Crystal record: Rb2MnPbS4 (I-42m)

This crystal was modelled from Tl2MnSnTe4 (I-42m) by replacing Te by S, then replacing Tl by Rb, then replacing Sn by Pb.

Method
The geometry is from HSE06 (our DFT code, 420 eV cutoff) under symmetry constraints. Single-point runs followed with r2SCAN+rVV10 (our DFT code). Values from r2SCAN (our DFT code) and the machine-learned potential SevenNet-l3i5 follow a separate relaxation.

Computing times, on virtual CPUs of a shared Intel Xeon server
Method | k-points | One run
HSE06 (our DFT code) | 2×2×2 | 86 s on 2 CPUs
r2SCAN (our DFT code) | 5×4×4 | 2.6 min on 2 CPUs
r2SCAN+rVV10 (our DFT code) | 5×4×4 | 2.5 min on 2 CPUs
TASK (VASP) | 5×4×4 | not given
SevenNet-l3i5 | n/a | under 1 s on 1 CPU
PBEsol+DMFT (w2dynamics) | 6×6×6 | not given
One run is the wall time to compute the 16-atom cell from scratch, at fixed geometry with those k-points, plus any analysis of its bands, orbitals and charges, which differs between methods. Semilocal runs correct the energies, forces and stresses of HSE06 (our DFT code) for a coarse k-mesh, and a single run's time leaves them out. DMFT's k-points and times are for primitive cells, which can have fewer atoms, and one run covers its bands and all the iterations of its loop.

A machine-learned potential finds that this structure, once disturbed, distorts and gains at least 36 meV per atom. Spin-orbit coupling is left out of the properties listed below, though the crystal holds Pb. The formation energy's elemental references include antiferromagnetic fcc Mn and the S8 molecule. The HSE06 k-mesh is coarse, which can put its gap about 0.1 eV off. Bulk Rb2MnPbS4 was computed with one antiparallel order, which can lower its symmetry. At its relaxed geometry under PBEsol, the parallel order ends about 55 meV per magnetic atom lower, so the moment, gap and stability given are not the ground state's. That test may not hold for HSE06, which finds much larger moments. A review of the runs doubts the band gap, formation energy and volume per atom from PBEsol (our DFT code) and SevenNet-l3i5, as this method may have relaxed the cell to another structure than the given one.

Structure
Tetragonal, I-42m (No. 121), with a = 8.136 Å, c = 6.799 Å
Mn 2a (0, 0, 0)
Pb 2b (0, 0, 1/2)
S 8i (0.159, 0.159, 0.250)
Rb 4c (0, 1/2, 0)

Properties
Method | Band gap (eV) | Formation energy (eV/atom) | Volume per atom (Å³)
HSE06 | 2.13 | −0.883 | 28.13
r2SCAN | 1.04 | −0.968 | 27.55
SevenNet-l3i5 | n/a | −0.714 | 28.91
r2SCAN+rVV10 | 1.22 | n/a | n/a

PBEsol in our DFT code disagrees on the band gap, giving 0.00 eV. Dynamical mean-field theory (PBEsol+DMFT in w2dynamics; U = 6 eV and J = 0.76 eV on Mn d; a static U of 3 eV on S p) describes the paramagnet at 600 K. Such results depend on U and J, and a gap is typically 0.6 eV off. The paramagnet is an insulator, whose states are 20% Mn d just below the gap and 3% just above. It has a gap of about 1.7 eV and unscreened d moments of up to 4.8 μB.

Stability
At 0 K, HSE06 finds no imaginary vibration at the zone centre, though PBEsol in our DFT code finds it unstable in this magnetic order.